Relaxed structures: Pb4CdSTe4

In Pb4CdSTe4, every Cd atom was replaced by Sn or Hg. Each began in the structure of Pb4CdSTe4, and the atoms and the lattice relaxed within its symmetry.

Pb4CdSTe4 (R-3m), relaxed in PBEsol (our DFT code):
{"group": "R-3m", "cell": {"a": 4.42, "c": 53.912}, "sites": [["Cd", "3a", 0, 0, 0], ["Pb", "6c", 0, 0, 0.1955], ["Pb", "6c", 0, 0, 0.3997], ["S", "3b", 0, 0, 0.5], ["Te", "6c", 0, 0, 0.102], ["Te", "6c", 0, 0, 0.3033]]}

Pb4CdSTe4 (R-3m), relaxed in mBEEF (VASP):
{"group": "R-3m", "cell": {"a": 4.464, "c": 54.645}, "sites": [["Cd", "3a", 0, 0, 0], ["Pb", "6c", 0, 0, 0.1962], ["Pb", "6c", 0, 0, 0.3996], ["S", "3b", 0, 0, 0.5], ["Te", "6c", 0, 0, 0.1016], ["Te", "6c", 0, 0, 0.3029]]}

Pb4SnSTe4 (R-3m), relaxed in mBEEF (VASP):
{"group": "R-3m", "cell": {"a": 4.499, "c": 55.105}, "sites": [["Pb", "6c", 0, 0, 0.1957], ["Pb", "6c", 0, 0, 0.4011], ["S", "3b", 0, 0, 0.5], ["Sn", "3a", 0, 0, 0], ["Te", "6c", 0, 0, 0.1025], ["Te", "6c", 0, 0, 0.3005]]}

Pb4HgSTe4 (R-3m), unstable to distortion according to a learned potential, relaxed in r2SCAN (our DFT code):
{"group": "R-3m", "cell": {"a": 4.488, "c": 54.628}, "sites": [["Hg", "3a", 0, 0, 0], ["Pb", "6c", 0, 0, 0.1957], ["Pb", "6c", 0, 0, 0.3997], ["S", "3b", 0, 0, 0.5], ["Te", "6c", 0, 0, 0.102], ["Te", "6c", 0, 0, 0.3025]]}
